Computed properties of Ti3NbN4 (R-3m)

The starting structure is that of TiN (Fm-3m), with 1/4 of the Ti replaced by Nb in one ordered arrangement.

LDA: plane-wave DFT (Quantum ESPRESSO), gave the structure
PET-OMat-S: machine-learned potential, relaxed for itself

Computing times, on virtual CPUs of a shared server
Method | k-points | One run
LDA (Quantum ESPRESSO) | 13×13×13 | 3.9 min on 8 CPUs
PET-OMat-S | n/a | under 1 s on 1 CPU
One run is the wall time to compute the 8-atom cell from scratch, at fixed geometry with those k-points, plus any analysis of its bands, orbitals and charges, which differs between methods.

The density of states is a broadened average over interpolated bands, and can be 20% or more from the value at the Fermi level itself.

{"space_group": "R-3m (No. 166, hexagonal axes)", "abc_angstrom": [2.974, 2.974, 29.469], "angles": [90, 90, 120], "sites": [["N", "6c", 0, 0, 0.3787], ["N", "6c", 0, 0, 0.1258], ["Ti", "6c", 0, 0, 0.2481], ["Ti", "3b", 0, 0, 0.5], ["Nb", "3a", 0, 0, 0]]}

Property | LDA | PET-OMat-S
Formation energy (eV/atom) | −2.005 | −1.572
Volume per atom (Å³) | 9.40 | 9.96
Bulk modulus (GPa) | n/a | 274
Density of states at E_F (states/eV per atom) | 0.42 | n/a

It has no band gap in LDA, and the states at the Fermi level are mainly Ti d.

At 0 K, PET-OMat-S finds it unstable, with imaginary vibration in a supercell of 32 atoms (down to 176i cm⁻¹).